Relaxed structures: PdNi3GeSi3

A uniaxial stress strained PdNi3GeSi3 along [11-20]. Positive strain is tensile. Indices refer to the conventional cell of the ordered crystal (R3). The atoms and the rest of the lattice relaxed, so that the only stress is the imposed one.

PdNi3GeSi3 (R3), relaxed in PBEsol (VASP):
{"group": "R3", "cell": {"a": 6.456, "c": 8.172}, "sites": [["Ge", "3a", 0, 0, 0.837], ["Ni", "9b", 0.0259, 0.764, 0.6123], ["Pd", "3a", 0, 0, 0.1487], ["Si", "9b", 0.1043, 0.4068, 0.0592]]}

PdNi3GeSi3 (R3), -2% uniaxial strain along [11-20], relaxed in r2SCAN (VASP):
8
Lattice="3.1688 1.8627 -2.7282 -0.0061 -3.8049 -2.7883 -3.16 1.8511 -2.7261" pbc="T T T"
Ge -0.013 -0.082 -6.9
Ni -0.657 1.441 -5.073
Ni -0.892 -1.398 -5.033
Ni 1.553 -0.175 -5.047
Si 0.62 -1.508 -3.225
Si -1.517 0.128 -3.249
Si 0.895 1.24 -3.243
Pd 0.021 -0.008 -1.2

PdNi3GeSi3 (R3), -2% uniaxial strain along [11-20], relaxed in PBEsol (VASP):
8
Lattice="3.1722 1.864 -2.7258 -0.0012 -3.7977 -2.7734 -3.1544 1.8529 -2.7131" pbc="T T T"
Ge -0.004 -0.078 -6.879
Ni -0.639 1.453 -5.056
Ni -0.897 -1.391 -5.005
Ni 1.557 -0.184 -5.021
Si 0.627 -1.519 -3.207
Si -1.524 0.134 -3.231
Si 0.917 1.266 -3.229
Pd 0.03 -0.005 -1.221

PdNi3GeSi3 (R3), -1% uniaxial strain along [11-20], relaxed in r2SCAN (VASP):
8
Lattice="3.1976 1.8639 -2.734 -0.0031 -3.7602 -2.7598 -3.1959 1.8594 -2.735" pbc="T T T"
Ge -0.007 -0.034 -6.889
Ni -0.674 1.449 -5.052
Ni -0.905 -1.351 -5.035
Ni 1.577 -0.15 -5.041
Si 0.625 -1.464 -3.228
Si -1.541 0.152 -3.237
Si 0.91 1.254 -3.235
Pd 0.009 -0.003 -1.199

PdNi3GeSi3 (R3), -1% uniaxial strain along [11-20], relaxed in PBEsol (VASP):
8
Lattice="3.1974 1.8629 -2.725 -0.0009 -3.7584 -2.7483 -3.1938 1.8598 -2.723" pbc="T T T"
Ge -0.005 -0.033 -6.864
Ni -0.914 -1.348 -5.009
Ni 1.58 -0.163 -5.016
Ni -0.663 1.459 -5.028
Si 0.632 -1.482 -3.211
Si -1.555 0.157 -3.219
Si 0.925 1.271 -3.219
Pd 0.011 -0.003 -1.219

PdNi3GeSi3 (R3), +1% uniaxial strain along [11-20], relaxed in r2SCAN (VASP):
8
Lattice="3.267 1.8699 -2.74 0.0012 -3.6984 -2.7101 -3.2556 1.8647 -2.7299" pbc="T T T"
Ge 0.018 0.031 -6.841
Ni -0.927 -1.299 -5.024
Ni 1.637 -0.109 -5.011
Ni -0.692 1.459 -5.007
Si 0.644 -1.406 -3.221
Si -1.572 0.18 -3.215
Si 0.949 1.281 -3.211
Pd -0.007 0.007 -1.191

PdNi3GeSi3 (R3), +1% uniaxial strain along [11-20], relaxed in PBEsol (VASP):
8
Lattice="3.2646 1.8678 -2.7255 0.0008 -3.7006 -2.7006 -3.2558 1.8636 -2.7178" pbc="T T T"
Ge 0.015 0.025 -6.812
Ni -0.942 -1.299 -4.995
Ni 1.641 -0.125 -4.985
Ni -0.683 1.467 -4.98
Si 0.65 -1.426 -3.202
Si -1.594 0.182 -3.197
Si 0.959 1.293 -3.194
Pd -0.008 0.006 -1.21

PdNi3GeSi3 (R3), +2% uniaxial strain along [11-20], relaxed in r2SCAN (VASP):
8
Lattice="3.3119 1.8796 -2.7489 0.0018 -3.671 -2.6861 -3.2753 1.8602 -2.7178" pbc="T T T"
Ge 0.047 0.054 -6.812
Ni -0.937 -1.282 -5.018
Ni 1.678 -0.083 -4.988
Ni -0.685 1.462 -4.987
Si 0.659 -1.378 -3.216
Si -1.577 0.185 -3.208
Si 0.98 1.3 -3.196
Pd -0.011 0.017 -1.187

PdNi3GeSi3 (R3), +2% uniaxial strain along [11-20], relaxed in PBEsol (VASP):
8
Lattice="3.3096 1.8777 -2.7327 0.001 -3.6758 -2.6771 -3.2753 1.8586 -2.7042" pbc="T T T"
Ge 0.044 0.045 -6.781
Ni -0.955 -1.285 -4.989
Ni 1.685 -0.099 -4.959
Ni -0.674 1.468 -4.959
Si 0.663 -1.399 -3.196
Si -1.6 0.186 -3.189
Si 0.989 1.309 -3.178
Pd -0.012 0.016 -1.204

PdNi3GeSi3 (R3), +2% uniaxial strain along [11-20], other dimensions held, relaxed in r2SCAN (VASP):
8
Lattice="3.2936 1.8643 -2.7354 0 -3.7285 -2.7354 -3.2936 1.8643 -2.7354" pbc="T T T"
Ge 0.007 0.004 -6.856
Ni -0.927 -1.334 -5.037
Ni 1.646 -0.121 -5.036
Ni -0.727 1.443 -5.024
Si 0.644 -1.43 -3.234
Si -1.584 0.176 -3.225
Si 0.949 1.268 -3.227
Pd -0.008 -0.006 -1.185

PdNi3GeSi3 (R3), +2% uniaxial strain along [11-20], other dimensions held, relaxed in PBEsol (VASP):
8
Lattice="3.2924 1.8636 -2.7241 0 -3.7272 -2.7241 -3.2924 1.8636 -2.7241" pbc="T T T"
Ge 0.005 0.003 -6.832
Ni -0.948 -1.327 -5.01
Ni 1.651 -0.138 -5.01
Ni -0.707 1.455 -4.995
Si 0.654 -1.449 -3.217
Si -1.608 0.179 -3.208
Si 0.962 1.284 -3.207
Pd -0.009 -0.006 -1.211
